Relaxed structures: RbKAuSb

One point defect at a time was put into RbKAuSb: K vacancy; Au-on-K antisite; Rb vacancy. The perfect cell has 32 atoms. Its lattice was held, and the atoms relaxed.

RbKAuSb (P21/m), relaxed in r2SCAN:
{"group": "P2_1/m", "cell": {"a": 6.395, "b": 6.729, "c": 7.0, "beta": 107.86}, "sites": [["Au", "2a", 0, 0, 0], ["K", "2e", 0.1779, 0.75, 0.4723], ["Rb", "2e", 0.4716, 0.25, 0.8493], ["Sb", "2e", 0.234, 0.25, 0.2773]]}

RbKAuSb (P21/m), relaxed in PBEsol:
{"group": "P2_1/m", "cell": {"a": 6.39, "b": 6.557, "c": 6.905, "beta": 107.45}, "sites": [["Au", "2a", 0, 0, 0], ["K", "2e", 0.1755, 0.75, 0.4796], ["Rb", "2e", 0.4716, 0.25, 0.8452], ["Sb", "2e", 0.2416, 0.25, 0.2781]]}

RbKAuSb (P21/m), relaxed in r2SCAN+D4:
{"group": "P2_1/m", "cell": {"a": 6.363, "b": 6.662, "c": 6.97, "beta": 107.52}, "sites": [["Au", "2a", 0, 0, 0], ["K", "2e", 0.178, 0.75, 0.474], ["Rb", "2e", 0.47, 0.25, 0.8477], ["Sb", "2e", 0.2368, 0.25, 0.2785]]}

A neutral K vacancy in RbKAuSb (P21/m), 32-atom cell, spin-polarized, relaxed in r2SCAN:
31
Lattice="-4.339 6.7295 -6.6037 4.339 6.7295 6.6037 8.4492 0 -6.7796" pbc="T T T"
Sb 5.034 8.412 -11.437
K 4.241 5.065 -10.089
Rb 6.036 8.412 -8.028
Au 2.081 6.619 -6.873
Au 8.444 0.062 -6.69
Au 8.444 3.303 -6.69
Au 8.506 6.58 -6.61
Au 8.506 10.244 -6.61
Rb 5.126 5.071 -5.743
Rb 5.126 11.753 -5.743
Rb -1.265 5.126 -5.526
Sb 3.108 8.412 -5.25
Sb 9.353 8.412 -4.884
Sb 3.014 1.682 -4.815
K 2.145 5.159 -3.641
K 2.145 11.664 -3.641
K 8.58 5.029 -3.486
K 6.157 8.412 -3.276
K 6.239 1.682 -3.18
Sb 5.318 5.203 -1.93
Sb 5.318 11.621 -1.93
Sb -0.858 4.973 -1.753
Rb 2.907 8.412 -1.266
Rb 9.723 8.412 -1.104
Rb 3.312 1.682 -0.978
Au 6.42 3.476 -0.269
Au 6.318 6.821 -0.074
Au 6.318 10.003 -0.074
Rb 3.074 4.968 1.077
K 4.19 8.412 3.432
Sb 3.481 5.121 4.851

A neutral K vacancy in RbKAuSb (P21/m), 32-atom cell, spin-polarized, relaxed in PBEsol (doubtful):
31
Lattice="-4.3723 6.5567 -6.5519 4.3723 6.5567 6.5519 8.4069 0 -6.6559" pbc="T T T"
Au 4.083 6.569 -13.119
Sb 4.979 8.196 -11.276
K 4.139 4.96 -9.879
Rb 6.012 8.196 -7.911
Au 2.034 6.403 -6.761
Au 8.456 3.266 -6.567
Au 8.452 6.336 -6.476
Au 8.452 10.056 -6.476
Rb 5.075 4.94 -5.619
Rb 5.075 11.451 -5.619
Rb -1.284 4.974 -5.444
Sb 3.146 8.196 -5.215
Sb 9.375 8.196 -4.849
Sb 3.041 1.639 -4.746
K 2.084 5.045 -3.539
K 2.084 11.347 -3.539
K 8.511 4.875 -3.328
K 6.179 8.196 -3.291
K 6.229 1.639 -3.104
Sb 5.241 5.09 -1.885
Sb 5.241 11.302 -1.885
Sb -0.954 4.825 -1.77
Rb 2.95 8.196 -1.27
Rb 9.732 8.196 -1.066
Rb 3.311 1.639 -0.955
Au 6.406 3.432 -0.209
Au 6.326 6.651 -0.047
Au 6.326 9.741 -0.047
Rb 3.088 4.861 1.108
K 4.251 8.196 3.356
Sb 3.418 5.01 4.782

A neutral K vacancy in RbKAuSb (P21/m), 32-atom cell, spin-polarized, relaxed in r2SCAN+D4:
31
Lattice="-4.3365 6.6616 -6.5993 4.3365 6.6616 6.5993 8.3881 0 -6.738" pbc="T T T"
Sb 5.01 8.327 -11.378
K 4.19 5.011 -10.034
Rb 5.965 8.327 -7.971
Au 2.057 6.548 -6.853
Au 8.387 0.069 -6.642
Au 8.387 3.262 -6.642
Au 8.444 6.506 -6.562
Au 8.444 10.148 -6.562
Rb 5.087 5.009 -5.704
Rb 5.087 11.645 -5.704
Rb -1.264 5.078 -5.503
Sb 3.074 8.327 -5.212
Sb 2.996 1.665 -4.799
Sb 9.31 8.327 -4.838
K 2.117 5.115 -3.624
K 2.117 11.539 -3.624
K 8.527 4.981 -3.434
K 6.12 8.327 -3.27
K 6.204 1.665 -3.172
Sb 5.268 5.145 -1.925
Sb 5.268 11.509 -1.925
Sb -0.87 4.916 -1.754
Rb 2.895 8.327 -1.258
Rb 9.667 8.327 -1.092
Rb 3.286 1.665 -0.99
Au 6.393 3.445 -0.254
Au 6.282 6.75 -0.066
Au 6.282 9.904 -0.066
Rb 3.072 4.914 1.096
K 4.184 8.327 3.418
Sb 3.466 5.077 4.845

A neutral Au-on-K antisite in RbKAuSb (P21/m), 32-atom cell, relaxed in r2SCAN:
32
Lattice="-4.339 6.7295 -6.6037 4.339 6.7295 6.6037 8.4492 0 -6.7796" pbc="T T T"
Sb 5.468 8.412 -11.295
K 4.334 5.021 -10.088
Rb 6.314 8.412 -7.969
Au 1.914 6.662 -6.81
Au 8.555 6.487 -6.539
Au 8.555 10.336 -6.539
Au -4.114 6.899 -6.418
Rb 4.929 5.112 -5.734
Rb 4.929 11.712 -5.734
Rb -1.129 5.106 -5.505
Sb 2.947 1.682 -4.869
Sb 2.43 8.412 -4.884
Sb 9.304 8.412 -4.861
Au -0.26 8.412 -4.538
K 2.061 5.112 -3.463
K 8.673 5.073 -3.485
K 2.061 11.712 -3.463
K 6.418 1.682 -3.278
K 6.095 8.412 -3.235
Sb 5.395 5.144 -2.021
Sb 5.395 11.68 -2.021
Sb -0.895 4.803 -1.566
Rb 3.269 1.682 -1.213
Rb 2.935 8.412 -1.13
Rb 9.709 8.412 -1.092
Au 6.253 3.432 -0.207
Au 6.311 6.786 -0.131
Au 6.311 10.038 -0.131
Au 0.225 3.195 0.186
Rb 3.21 4.988 1.099
K 4.14 8.412 3.424
Sb 3.444 5.292 5.037

A neutral Au-on-K antisite in RbKAuSb (P21/m), 32-atom cell, relaxed in PBEsol:
32
Lattice="-4.3723 6.5567 -6.5519 4.3723 6.5567 6.5519 8.4069 0 -6.6559" pbc="T T T"
K 4.243 4.911 -9.888
Rb 6.444 8.196 -7.947
Au 1.841 6.469 -6.701
Au 8.529 6.254 -6.388
Au -4.133 6.709 -6.377
Au 8.529 10.138 -6.388
Rb 4.866 5.01 -5.626
Rb 4.866 11.382 -5.626
Rb -1.158 4.953 -5.422
Sb 2.937 1.639 -4.795
Sb 2.424 8.196 -4.794
Sb 9.313 8.196 -4.769
Sb -2.958 8.196 -4.504
Au -0.25 8.196 -4.529
K 1.998 4.983 -3.352
K 1.998 11.409 -3.352
K 8.615 4.924 -3.336
K 6.415 1.639 -3.243
K 6.124 8.196 -3.217
Sb 5.327 5.014 -1.989
Sb 5.327 11.377 -1.989
Sb -0.968 4.666 -1.562
Rb 3.266 1.639 -1.208
Rb 2.978 8.196 -1.103
Rb 9.684 8.196 -1.039
Au 6.213 3.366 -0.149
Au 6.303 6.607 -0.104
Au 6.303 9.785 -0.104
Au 0.239 3.126 0.175
Rb 3.214 4.882 1.13
K 4.171 8.196 3.367
Sb 3.404 5.169 4.99

A neutral Au-on-K antisite in RbKAuSb (P21/m), 32-atom cell, relaxed in r2SCAN+D4:
32
Lattice="-4.3365 6.6616 -6.5993 4.3365 6.6616 6.5993 8.3881 0 -6.738" pbc="T T T"
Sb 5.422 8.327 -11.241
K 4.279 4.974 -10.03
Rb 6.189 8.327 -7.89
Au 1.908 6.597 -6.802
Au 8.488 6.42 -6.494
Au 8.488 10.234 -6.494
Au -4.113 6.822 -6.407
Rb 4.896 5.05 -5.694
Rb 4.896 11.604 -5.694
Rb -1.136 5.038 -5.484
Sb 2.449 8.327 -4.867
Sb 2.929 1.665 -4.842
Sb 9.26 8.327 -4.812
Au -0.245 8.327 -4.524
K 8.615 5.018 -3.431
K 2.037 5.062 -3.449
K 2.037 11.592 -3.449
K 6.376 1.665 -3.288
K 6.055 8.327 -3.234
Sb 5.343 5.089 -2.008
Sb 5.343 11.565 -2.008
Sb -0.907 4.758 -1.575
Rb 3.254 1.665 -1.199
Rb 2.91 8.327 -1.134
Rb 9.649 8.327 -1.073
Au 6.244 3.395 -0.202
Au 6.276 6.72 -0.118
Au 6.276 9.934 -0.118
Au 0.223 3.17 0.192
Rb 3.201 4.954 1.116
K 4.137 8.327 3.424
Sb 3.43 5.235 5.024

A neutral Rb vacancy in RbKAuSb (P21/m), 32-atom cell, spin-polarized, relaxed in r2SCAN:
31
Lattice="-4.339 6.7295 -6.6037 4.339 6.7295 6.6037 8.4492 0 -6.7796" pbc="T T T"
Sb 5.064 8.412 -11.46
K 4.348 5.093 -10.182
Au 1.859 6.671 -6.739
Au -4.256 6.78 -6.553
Rb 5.125 5.573 -5.998
Rb 5.125 11.251 -5.998
Rb -1.175 5.078 -5.617
Sb 2.961 1.682 -4.864
Sb 2.526 8.412 -4.875
Sb 9.371 8.412 -4.899
K 2.298 5.031 -3.638
K 8.687 5.001 -3.578
K 2.298 11.793 -3.638
K 6.202 8.412 -3.268
K 6.285 1.682 -3.184
K -0.568 8.412 -2.693
Sb 5.483 5.14 -2.023
Sb 5.483 11.684 -2.023
Sb -0.744 4.971 -1.807
Sb -0.744 11.853 -1.807
Rb 3.256 1.682 -1.057
Rb 3.236 8.412 -1.101
Rb 9.766 8.412 -1.006
Au 6.198 3.423 -0.135
Au 6.435 6.753 -0.138
Au 6.435 10.07 -0.138
Au 0.083 3.314 0.051
Au 0.095 6.643 0.09
Au 0.095 10.18 0.09
Rb 3.164 5.016 0.987
K 4.162 8.412 3.454

A neutral Rb vacancy in RbKAuSb (P21/m), 32-atom cell, spin-polarized, relaxed in PBEsol:
31
Lattice="-4.3723 6.5567 -6.5519 4.3723 6.5567 6.5519 8.4069 0 -6.6559" pbc="T T T"
Sb 5.087 8.196 -11.285
K 4.254 4.975 -9.984
Au 1.837 6.482 -6.652
Au -4.284 6.628 -6.498
Rb 5.081 5.414 -5.87
Rb 5.081 10.978 -5.87
Rb -1.212 4.969 -5.527
Sb 2.993 1.639 -4.811
Sb 2.548 8.196 -4.8
Sb 9.377 8.196 -4.818
K 2.231 4.905 -3.532
K 2.231 11.486 -3.532
K 8.626 4.86 -3.432
K 6.301 1.639 -3.176
K 6.227 8.196 -3.233
K -0.55 8.196 -2.663
Sb 5.401 5.009 -1.985
Sb 5.401 11.383 -1.985
Sb -0.826 4.812 -1.796
Rb 3.27 1.639 -1.065
Rb 3.239 8.196 -1.098
Rb 9.771 8.196 -0.99
Au 6.209 3.353 -0.1
Au 6.423 6.571 -0.109
Au 6.423 9.821 -0.109
Au 0.088 3.207 0.054
Au 0.097 6.418 0.101
Au 0.097 9.974 0.101
Rb 3.16 4.866 1.025
K 4.213 8.196 3.355
Sb 3.546 5.023 4.756

A neutral Rb vacancy in RbKAuSb (P21/m), 32-atom cell, spin-polarized, relaxed in r2SCAN+D4:
31
Lattice="-4.3365 6.6616 -6.5993 4.3365 6.6616 6.5993 8.3881 0 -6.738" pbc="T T T"
Sb 5.032 8.327 -11.404
K 4.293 5.043 -10.115
Au 1.839 6.606 -6.721
Au -4.258 6.715 -6.539
Rb 5.083 5.492 -5.947
Rb 5.083 11.162 -5.947
Rb -1.185 5.03 -5.593
Sb 9.327 8.327 -4.854
Sb 2.954 1.665 -4.849
Sb 2.528 8.327 -4.849
K 2.265 4.982 -3.615
K 2.265 11.672 -3.615
K 8.63 4.949 -3.515
K 6.155 8.327 -3.275
K 6.251 1.665 -3.178
K -0.558 8.327 -2.688
Sb 5.425 5.084 -2.012
Sb 5.425 11.571 -2.012
Sb -0.765 4.913 -1.808
Rb 3.234 1.665 -1.066
Rb 3.216 8.327 -1.099
Rb 9.712 8.327 -1.004
Au 6.175 3.386 -0.122
Au 6.402 6.683 -0.129
Au 6.402 9.971 -0.129
Au 0.078 3.278 0.06
Au 0.093 6.568 0.096
Au 0.093 10.086 0.096
Rb 3.152 4.963 1.007
K 4.161 8.327 3.437
Sb 3.571 5.079 4.791
